Relaxed structures: Ti2CrN3

A uniaxial stress strained Ti2CrN3 along [0001]. Positive strain is tensile. Indices refer to the conventional cell of the ordered crystal (P-3m1). On the cubic axes of the simpler crystal in which Ti and Cr aren't told apart, [0001] is of the type <111>. The atoms and the rest of the lattice relaxed, so that the only stress is the imposed one.

Ti2CrN3 (P-3m1), +1.5% uniaxial strain along [0001], spin-polarized, relaxed in PBE (VASP):
{"group": "P-3m1", "cell": {"a": 2.989, "c": 7.289}, "sites": [["Cr", "1a", 0, 0, 0], ["N", "1b", 0, 0, 0.5], ["N", "2d", "1/3", "2/3", 0.8405], ["Ti", "2d", "1/3", "2/3", 0.3303]]}

Ti2CrN3 (P-3m1), +3% uniaxial strain along [0001], spin-polarized, relaxed in PBE (VASP):
{"group": "P-3m1", "cell": {"a": 2.979, "c": 7.397}, "sites": [["Cr", "1a", 0, 0, 0], ["N", "1b", 0, 0, 0.5], ["N", "2d", "1/3", "2/3", 0.84], ["Ti", "2d", "1/3", "2/3", 0.3311]]}

Ti2CrN3 (P-3m1), +4.5% uniaxial strain along [0001], spin-polarized, relaxed in PBE (VASP):
{"group": "P-3m1", "cell": {"a": 2.97, "c": 7.504}, "sites": [["Cr", "1a", 0, 0, 0], ["N", "1b", 0, 0, 0.5], ["N", "2d", "1/3", "2/3", 0.8395], ["Ti", "2d", "1/3", "2/3", 0.3317]]}

Ti2CrN3 (P-3m1), +4.5% uniaxial strain along [0001], other dimensions held, spin-polarized, relaxed in PBE (VASP):
{"group": "P-3m1", "cell": {"a": 2.999, "c": 7.504}, "sites": [["Cr", "1a", 0, 0, 0], ["N", "1b", 0, 0, 0.5], ["N", "2d", "1/3", "2/3", 0.8394], ["Ti", "2d", "1/3", "2/3", 0.3321]]}
